Relaxed structures: Nb3Te

The amount of As in Nb3Te was varied, by putting it in place of one Nb atom in cells of 64, 32 and 16 atoms. In each cell the atoms and the lattice relaxed.

Nb3Te (Pm-3n), relaxed in BLYP (SIESTA):
{"group": "Pm-3n", "cell": {"a": 5.396}, "sites": [["Nb", "6c", 0, 0.5, 0.25], ["Te", "2a", 0, 0, 0]]}

As substituting for Nb in Nb3Te (Pm-3n), 2.08% As, relaxed in r2SCAN (our DFT code):
64
Lattice="10.507 0.0327 0 0.033 10.5891 0 0 0 10.5593" pbc="T T T"
Te 5.243 0.025 0.012
Nb 2.643 6.611 0.012
Nb 2.596 1.328 0.061
Nb 0.031 2.684 1.301
Nb 5.319 2.671 1.309
Nb 10.481 7.901 1.286
Nb 5.264 7.965 1.309
Nb 6.57 0.027 2.63
As 1.289 0.618 2.63
Te 7.939 2.636 2.63
Te 2.819 2.961 2.63
Nb 6.602 5.29 2.63
Nb 9.201 5.331 2.63
Nb 1.315 5.351 2.63
Nb 3.98 5.476 2.63
Te 7.872 7.966 2.63
Te 2.558 8.054 2.63
Nb 3.895 10.586 2.63
Nb 9.306 10.558 2.63
Nb 0.031 2.684 3.958
Nb 5.319 2.671 3.95
Nb 10.481 7.901 3.973
Nb 5.264 7.965 3.951
Te 5.243 0.025 5.247
Nb 2.596 1.328 5.198
Nb 2.643 6.611 5.248
Nb 7.899 1.327 5.281
Nb 2.655 3.975 5.314
Nb 7.892 3.977 5.267
Te 0.018 5.268 5.282
Te 5.278 5.318 5.275
Nb 7.899 6.626 5.278
Nb 7.883 9.271 5.268
Te 10.524 10.539 5.328
Nb 2.677 9.237 5.358
Nb 0.022 2.622 6.59
Nb 5.26 2.647 6.587
Nb 10.524 7.921 6.603
Nb 5.277 7.959 6.589
Te 2.634 2.601 7.909
Te 7.889 2.657 7.909
Nb 1.331 5.268 7.909
Nb 3.961 5.268 7.909
Nb 6.582 5.306 7.909
Nb 9.206 5.295 7.909
Te 2.652 7.893 7.909
Te 7.897 7.944 7.909
Nb 1.367 10.553 7.909
Nb 3.993 10.58 7.909
Nb 6.595 10.595 7.909
Nb 9.232 10.597 7.909
Nb 0.022 2.622 9.228
Nb 5.26 2.647 9.231
Nb 10.524 7.921 9.216
Nb 5.277 7.959 9.229
Nb 7.899 1.327 10.537
Nb 2.655 3.975 10.505
Te 0.018 5.268 10.536
Te 5.278 5.318 10.543
Nb 7.899 6.626 10.54
Nb 2.677 9.237 10.46
Te 10.524 10.539 10.491
Nb 7.892 3.977 10.551
Nb 7.883 9.271 10.55

As substituting for Nb in Nb3Te (Pm-3n), 2.08% As, relaxed in PBEsol (our DFT code):
64
Lattice="10.4223 0.0303 0 0.0307 10.4924 0 0 0 10.4673" pbc="T T T"
Te 5.2 0.021 0.011
Nb 2.623 6.552 0.007
Nb 2.582 1.317 0.052
Nb 0.029 2.647 1.289
Nb 5.27 2.645 1.298
Nb 10.403 7.838 1.275
Nb 5.223 7.889 1.297
Nb 6.518 0.022 2.607
As 1.283 0.557 2.607
Te 7.868 2.612 2.607
Te 2.775 2.902 2.607
Nb 6.547 5.248 2.607
Nb 1.304 5.298 2.607
Nb 9.126 5.274 2.607
Nb 3.946 5.402 2.607
Te 7.817 7.893 2.607
Te 2.547 7.971 2.607
Nb 3.871 10.491 2.607
Nb 9.218 10.469 2.607
Nb 0.029 2.647 3.924
Nb 5.27 2.645 3.916
Nb 10.403 7.838 3.939
Nb 5.223 7.889 3.916
Te 5.2 0.021 5.202
Nb 2.582 1.317 5.161
Nb 7.831 1.315 5.234
Nb 7.83 3.942 5.222
Te 0.018 5.223 5.234
Te 5.234 5.265 5.23
Nb 2.623 6.552 5.206
Nb 7.834 6.565 5.23
Nb 7.82 9.187 5.224
Nb 2.63 3.939 5.26
Nb 2.649 9.153 5.298
Te 10.437 10.453 5.276
Nb 0.018 2.602 6.534
Nb 5.218 2.623 6.531
Nb 5.233 7.883 6.532
Nb 10.438 7.854 6.544
Te 2.613 2.586 7.84
Te 7.825 2.633 7.84
Nb 1.319 5.224 7.84
Nb 3.927 5.225 7.84
Nb 9.132 5.248 7.84
Nb 6.528 5.257 7.84
Te 2.628 7.83 7.84
Te 7.831 7.87 7.84
Nb 1.351 10.465 7.84
Nb 3.956 10.486 7.84
Nb 6.538 10.498 7.84
Nb 9.152 10.499 7.84
Nb 0.018 2.602 9.147
Nb 5.218 2.623 9.15
Nb 5.233 7.883 9.149
Nb 10.438 7.854 9.136
Nb 7.831 1.315 10.446
Nb 2.63 3.939 10.42
Te 0.018 5.223 10.447
Nb 2.649 9.153 10.382
Te 10.437 10.453 10.404
Nb 7.83 3.942 10.458
Te 5.234 5.265 10.451
Nb 7.834 6.565 10.45
Nb 7.82 9.187 10.456

As substituting for Nb in Nb3Te (Pm-3n), 2.08% As, relaxed in HSE06 (our DFT code):
64
Lattice="10.4337 0.0302 0 0.0305 10.5246 0 0 0 10.4975" pbc="T T T"
Te 5.206 0.022 0.013
Nb 2.624 6.57 0.012
Nb 2.58 1.32 0.056
Nb 0.035 2.664 1.297
Nb 5.276 2.655 1.304
Nb 5.227 7.912 1.301
Nb 10.41 7.856 1.277
Nb 6.525 0.027 2.614
As 1.287 0.595 2.614
Te 7.884 2.617 2.614
Te 2.786 2.938 2.614
Nb 1.304 5.319 2.614
Nb 6.555 5.251 2.614
Nb 9.137 5.299 2.614
Nb 3.95 5.436 2.614
Te 7.815 7.914 2.614
Te 2.537 8.004 2.614
Nb 3.868 10.509 2.614
Nb 9.244 10.493 2.614
Nb 0.035 2.664 3.931
Nb 5.276 2.655 3.924
Nb 5.227 7.912 3.927
Nb 10.41 7.856 3.952
Te 5.206 0.022 5.215
Nb 2.58 1.32 5.173
Nb 7.835 3.95 5.233
Te 5.24 5.284 5.245
Nb 2.624 6.57 5.216
Nb 7.827 9.213 5.235
Nb 7.842 1.318 5.255
Nb 2.633 3.95 5.282
Te 0.017 5.237 5.251
Nb 7.845 6.585 5.25
Nb 2.651 9.181 5.325
Te 10.45 10.477 5.296
Nb 5.221 2.629 6.548
Nb 0.022 2.607 6.551
Nb 5.239 7.909 6.551
Nb 10.449 7.873 6.564
Te 2.613 2.587 7.863
Te 7.832 2.643 7.863
Nb 1.32 5.242 7.863
Nb 3.932 5.233 7.863
Nb 6.535 5.276 7.863
Nb 9.142 5.262 7.863
Te 2.634 7.846 7.863
Te 7.84 7.897 7.863
Nb 1.355 10.489 7.863
Nb 3.962 10.517 7.863
Nb 6.545 10.53 7.863
Nb 9.164 10.533 7.863
Nb 0.022 2.607 9.174
Nb 5.221 2.629 9.178
Nb 5.239 7.909 9.175
Nb 10.449 7.873 9.162
Nb 2.633 3.95 10.444
Nb 2.651 9.181 10.401
Te 10.45 10.477 10.43
Nb 7.842 1.318 10.471
Nb 7.835 3.95 10.492
Te 0.017 5.237 10.474
Te 5.24 5.284 10.481
Nb 7.845 6.585 10.476
Nb 7.827 9.213 10.491

As substituting for Nb in Nb3Te (Pm-3n), 4.17% As, relaxed in r2SCAN (our DFT code):
32
Lattice="-5.1935 5.293 5.3003 5.2598 5.293 5.3654 -5.2598 5.293 -5.3654" pbc="T T T"
As -3.937 5.298 -3.298
Te -2.633 7.996 -2.589
Nb -5.264 8.028 -1.29
Te -5.14 5.298 -0.104
Nb -7.887 9.256 -0.075
Nb -2.659 9.277 0.046
Nb -2.566 3.946 0.091
Te 0.023 5.298 0.062
Nb -2.566 6.65 0.091
Te -5.287 10.591 0.066
Nb 0.033 2.585 1.371
Nb -5.235 7.926 1.353
Nb 0.033 8.011 1.371
Nb -3.893 5.298 2.597
Nb -1.312 5.298 2.686
Te -2.594 7.982 2.684
Nb -6.629 10.591 2.722
Nb -3.924 10.591 2.678
Nb -1.216 10.591 2.74
Te -2.594 13.199 2.684
Nb 1.278 5.298 2.753
Te 2.626 7.893 2.777
Nb -5.205 7.987 4.005
Nb -5.205 13.194 4.005
Nb -0.004 7.86 4.075
Nb -2.627 6.633 5.29
Nb 2.6 6.612 5.412
Nb -2.587 9.265 5.35
Nb -2.587 11.917 5.35
Nb 0.024 7.963 6.718
Nb -1.298 10.591 7.859
Te -0.1 10.591 10.369

As substituting for Nb in Nb3Te (Pm-3n), 4.17% As, relaxed in PBEsol (our DFT code):
32
Lattice="-5.1583 5.2457 5.248 5.2192 5.2457 5.3077 -5.2192 5.2457 -5.3077" pbc="T T T"
As -3.907 5.25 -3.205
Te -2.613 7.918 -2.572
Nb -5.222 7.944 -1.278
Te -5.115 5.25 -0.095
Nb -7.825 9.173 -0.059
Nb -2.639 9.194 0.039
Nb -2.558 3.912 0.078
Te 0.013 5.25 0.051
Nb -2.558 6.589 0.078
Te -5.242 10.496 0.059
Nb -5.197 7.856 1.338
Nb 0.026 2.569 1.352
Nb 0.026 7.932 1.352
Nb -3.867 5.25 2.58
Nb -1.301 5.25 2.66
Nb 1.27 5.25 2.71
Te 2.606 7.828 2.736
Te -2.577 7.907 2.656
Nb -6.567 10.496 2.688
Nb -3.895 10.496 2.652
Nb -1.217 10.496 2.699
Te -2.577 13.085 2.656
Nb -0.003 7.803 4.03
Nb -5.167 7.908 3.963
Nb -5.167 13.085 3.963
Nb -2.606 6.573 5.249
Nb 2.581 6.553 5.347
Nb -2.572 9.184 5.295
Nb -2.572 11.808 5.295
Nb 0.022 7.89 6.645
Nb -1.288 10.496 7.8
Te -0.089 10.496 10.299

As substituting for Nb in Nb3Te (Pm-3n), 4.17% As, relaxed in HISS (our DFT code):
32
Lattice="-5.1432 5.2499 5.263 5.2041 5.2499 5.3229 -5.2041 5.2499 -5.3229" pbc="T T T"
As -3.913 5.255 -3.248
Te -2.607 7.936 -2.572
Nb -5.2 7.959 -1.28
Te -5.086 5.255 -0.091
Nb -7.821 9.185 -0.065
Nb -2.617 9.205 0.046
Nb -2.546 3.909 0.085
Te 0.025 5.255 0.058
Nb -2.546 6.6 0.085
Te -5.236 10.505 0.06
Nb -5.182 7.869 1.345
Nb 0.035 2.566 1.36
Nb 0.035 7.944 1.36
Nb -3.852 5.255 2.571
Nb -1.302 5.255 2.657
Nb 1.268 5.255 2.741
Te -2.565 7.916 2.667
Nb -6.587 10.505 2.703
Nb -3.884 10.505 2.651
Nb -1.211 10.505 2.744
Te -2.565 13.093 2.667
Te 2.597 7.824 2.751
Nb 0.004 7.801 4.043
Nb -5.16 7.926 3.975
Nb -5.16 13.083 3.975
Nb -2.617 6.575 5.258
Nb -2.562 9.189 5.312
Nb -2.562 11.82 5.312
Nb 2.587 6.555 5.369
Nb 0.022 7.891 6.668
Nb -1.285 10.505 7.8
Te -0.082 10.505 10.278

As substituting for Nb in Nb3Te (Pm-3n), 4.17% As, relaxed in HSE06 (our DFT code):
32
Lattice="-5.1593 5.2604 5.2698 5.2204 5.2604 5.3298 -5.2204 5.2604 -5.3298" pbc="T T T"
As -3.919 5.265 -3.249
Te -2.615 7.945 -2.576
Nb -5.219 7.975 -1.281
Te -5.102 5.265 -0.098
Nb -7.838 9.201 -0.065
Nb -2.633 9.222 0.044
Nb -2.553 3.918 0.085
Te 0.024 5.265 0.056
Nb -2.553 6.612 0.085
Te -5.25 10.526 0.062
Nb -5.198 7.879 1.347
Nb 0.031 2.573 1.361
Nb 0.031 7.957 1.361
Nb -3.864 5.265 2.581
Nb -1.306 5.265 2.662
Nb 1.27 5.265 2.739
Te -2.575 7.933 2.669
Nb -6.593 10.526 2.704
Nb -3.896 10.526 2.658
Nb -1.216 10.526 2.738
Te -2.575 13.118 2.669
Te 2.605 7.846 2.754
Nb 0.001 7.816 4.049
Nb -5.172 7.938 3.981
Nb -5.172 13.113 3.981
Nb -2.618 6.59 5.265
Nb -2.571 9.208 5.32
Nb -2.571 11.844 5.32
Nb 2.588 6.569 5.374
Nb 0.023 7.912 6.677
Nb -1.291 10.526 7.814
Te -0.089 10.526 10.304

As substituting for Nb in Nb3Te (Pm-3n), 8.33% As, relaxed in r2SCAN (our DFT code):
16
Lattice="-5.2007 5.5162 0 5.1511 -0.0484 -5.3176 0.0496 -5.4679 -5.3176" pbc="T T T"
Te 2.719 -3.171 -7.971
As 1.366 -0.651 -7.971
Nb -1.138 -0.13 -7.971
Nb 0.043 -2.687 -6.632
Nb -0.08 2.876 -6.614
Te 0.014 -5.352 -5.384
Nb -2.603 -1.277 -5.287
Nb 2.548 -1.325 -5.337
Nb -2.595 1.515 -5.305
Nb 2.556 1.466 -5.319
Te -0.035 0.116 -5.241
Nb -0.031 -2.592 -4.01
Nb -0.006 2.78 -3.992
Nb 1.28 -0.089 -2.653
Nb -1.344 0.232 -2.653
Te -2.689 2.774 -2.653

As substituting for Nb in Nb3Te (Pm-3n), 8.33% As, relaxed in PBEsol (our DFT code):
16
Lattice="-5.1775 5.4334 -0.0001 5.1285 -0.0471 -5.2638 0.0488 -5.3863 -5.2639" pbc="T T T"
Te 2.701 -3.066 -7.89
As 1.347 -0.588 -7.891
Nb -1.152 -0.1 -7.891
Nb 0.036 -2.648 -6.565
Nb -0.064 2.809 -6.547
Te 0.015 -5.287 -5.322
Nb 2.54 -1.314 -5.294
Nb 2.542 1.426 -5.263
Nb -2.587 1.474 -5.254
Nb -2.588 -1.267 -5.223
Te -0.034 0.099 -5.195
Nb -0.015 -2.577 -3.97
Nb -0.013 2.738 -3.952
Nb 1.275 -0.07 -2.627
Nb -1.333 0.207 -2.627
Te -2.666 2.733 -2.627

As substituting for Nb in Nb3Te (Pm-3n), 8.33% As, relaxed in MS-B86bl (VASP):
16
Lattice="-5.1902 5.4582 0 5.1426 -0.0461 -5.2899 0.0476 -5.4121 -5.2899" pbc="T T T"
Te 2.702 -3.081 -7.929
As 1.35 -0.585 -7.929
Nb -1.152 -0.103 -7.929
Nb 0.037 -2.661 -6.598
Nb -0.066 2.823 -6.58
Te 0.018 -5.315 -5.348
Nb -2.595 -1.275 -5.252
Nb 2.547 -1.321 -5.317
Nb 2.552 1.432 -5.289
Nb -2.591 1.478 -5.28
Te -0.03 0.097 -5.221
Nb -0.019 -2.589 -3.989
Nb -0.011 2.751 -3.971
Nb 1.278 -0.07 -2.64
Nb -1.342 0.215 -2.64
Te -2.675 2.747 -2.64

As substituting for Nb in Nb3Te (Pm-3n), 8.33% As, relaxed in HISS (our DFT code):
16
Lattice="-5.1412 5.4773 0 5.0942 -0.0462 -5.2811 0.047 -5.4312 -5.2811" pbc="T T T"
Te 2.681 -3.155 -7.916
As 1.351 -0.638 -7.916
Nb -1.119 -0.129 -7.916
Nb 0.05 -2.667 -6.589
Nb -0.081 2.852 -6.572
Te 0.014 -5.318 -5.351
Nb -2.581 -1.268 -5.25
Nb 2.514 -1.314 -5.301
Nb -2.565 1.504 -5.267
Nb 2.529 1.458 -5.284
Te -0.033 0.113 -5.2
Nb -0.033 -2.579 -3.98
Nb 0.003 2.764 -3.963
Nb 1.267 -0.093 -2.635
Nb -1.334 0.241 -2.635
Te -2.66 2.755 -2.635

As substituting for Nb in Nb3Te (Pm-3n), 8.33% As, relaxed in HSE06 (our DFT code):
16
Lattice="-5.1617 5.4783 0 5.1146 -0.046 -5.2872 0.0471 -5.4322 -5.2872" pbc="T T T"
Te 2.692 -3.142 -7.925
As 1.354 -0.628 -7.925
Nb -1.13 -0.122 -7.925
Nb 0.046 -2.667 -6.595
Nb -0.078 2.846 -6.578
Te 0.014 -5.323 -5.354
Nb -2.587 -1.271 -5.256
Nb 2.527 -1.317 -5.308
Nb -2.576 1.502 -5.273
Nb 2.538 1.456 -5.29
Te -0.033 0.109 -5.209
Nb -0.031 -2.586 -3.985
Nb -0.001 2.765 -3.969
Nb 1.271 -0.089 -2.638
Nb -1.336 0.234 -2.638
Te -2.669 2.754 -2.638

As substituting for Nb in Nb3Te (Pm-3n), 8.33% As, relaxed in BLYP (SIESTA):
16
Lattice="-5.2992 5.731 0 5.2413 -0.0572 -5.4753 0.0579 -5.6737 -5.4753" pbc="T T T"
Te 2.81 -3.426 -8.207
As 1.406 -0.754 -8.207
Nb -1.171 -0.243 -8.207
Nb 0.061 -2.793 -6.824
Nb -0.115 3.061 -6.8
Te 0.015 -5.503 -5.549
Nb 2.597 -1.364 -5.469
Nb -2.644 -1.307 -5.471
Nb 2.6 1.605 -5.489
Nb -2.641 1.662 -5.45
Te -0.043 0.171 -5.391
Nb -0.057 -2.613 -4.139
Nb 0.004 2.881 -4.115
Nb 1.305 -0.159 -2.732
Nb -1.345 0.242 -2.732
Te -2.77 2.819 -2.732
